Relaxed structures: Ti3S4Te2

Biaxial strain was applied to Ti3S4Te2 in the (0001) plane. Positive strain is tensile. Indices refer to the conventional cell of the ordered crystal (P-3m1). The atoms and the rest of the lattice relaxed, so that the only stress is the imposed one.

Ti3S4Te2 (P-3m1), -0.75% biaxial strain in the (0001) plane, relaxed in r2SCAN+D3(BJ) (VASP):
{"group": "P-3m1", "cell": {"a": 3.484, "c": 18.327}, "sites": [["S", "2d", "1/3", "2/3", 0.5754], ["S", "2d", "1/3", "2/3", 0.9209], ["Te", "2d", "1/3", "2/3", 0.2526], ["Ti", "1b", 0, 0, 0.5], ["Ti", "2c", 0, 0, 0.1485]]}

Ti3S4Te2 (P-3m1), -0.75% biaxial strain in the (0001) plane, relaxed in rev-vdW-DF2 (VASP):
{"group": "P-3m1", "cell": {"a": 3.469, "c": 18.269}, "sites": [["S", "2d", "1/3", "2/3", 0.5767], ["S", "2d", "1/3", "2/3", 0.9218], ["Te", "2d", "1/3", "2/3", 0.2548], ["Ti", "1b", 0, 0, 0.5], ["Ti", "2c", 0, 0, 0.1489]]}

Ti3S4Te2 (P-3m1), -1.5% biaxial strain in the (0001) plane, relaxed in r2SCAN+D3(BJ) (VASP):
{"group": "P-3m1", "cell": {"a": 3.457, "c": 18.397}, "sites": [["S", "2d", "1/3", "2/3", 0.5756], ["S", "2d", "1/3", "2/3", 0.9215], ["Te", "2d", "1/3", "2/3", 0.2528], ["Ti", "1b", 0, 0, 0.5], ["Ti", "2c", 0, 0, 0.1485]]}

Ti3S4Te2 (P-3m1), -1.5% biaxial strain in the (0001) plane, relaxed in rev-vdW-DF2 (VASP):
{"group": "P-3m1", "cell": {"a": 3.443, "c": 18.341}, "sites": [["S", "2d", "1/3", "2/3", 0.5769], ["S", "2d", "1/3", "2/3", 0.9224], ["Te", "2d", "1/3", "2/3", 0.2548], ["Ti", "1b", 0, 0, 0.5], ["Ti", "2c", 0, 0, 0.1488]]}

Ti3S4Te2 (P-3m1), -2.25% biaxial strain in the (0001) plane, relaxed in r2SCAN+D3(BJ) (VASP):
{"group": "P-3m1", "cell": {"a": 3.431, "c": 18.465}, "sites": [["S", "2d", "1/3", "2/3", 0.5759], ["S", "2d", "1/3", "2/3", 0.922], ["Te", "2d", "1/3", "2/3", 0.2529], ["Ti", "1b", 0, 0, 0.5], ["Ti", "2c", 0, 0, 0.1485]]}

Ti3S4Te2 (P-3m1), -2.25% biaxial strain in the (0001) plane, relaxed in rev-vdW-DF2 (VASP):
{"group": "P-3m1", "cell": {"a": 3.416, "c": 18.413}, "sites": [["S", "2d", "1/3", "2/3", 0.5772], ["S", "2d", "1/3", "2/3", 0.923], ["Te", "2d", "1/3", "2/3", 0.2549], ["Ti", "1b", 0, 0, 0.5], ["Ti", "2c", 0, 0, 0.1488]]}

Ti3S4Te2 (P-3m1), -2.25% biaxial strain in the (0001) plane, other dimensions held, relaxed in r2SCAN+D3(BJ) (VASP):
{"group": "P-3m1", "cell": {"a": 3.431, "c": 18.253}, "sites": [["S", "2d", "1/3", "2/3", 0.5767], ["S", "2d", "1/3", "2/3", 0.9224], ["Te", "2d", "1/3", "2/3", 0.2541], ["Ti", "1b", 0, 0, 0.5], ["Ti", "2c", 0, 0, 0.1488]]}

Ti3S4Te2 (P-3m1), -2.25% biaxial strain in the (0001) plane, other dimensions held, relaxed in rev-vdW-DF2 (VASP):
{"group": "P-3m1", "cell": {"a": 3.416, "c": 18.196}, "sites": [["S", "2d", "1/3", "2/3", 0.578], ["S", "2d", "1/3", "2/3", 0.9237], ["Te", "2d", "1/3", "2/3", 0.256], ["Ti", "1b", 0, 0, 0.5], ["Ti", "2c", 0, 0, 0.1488]]}
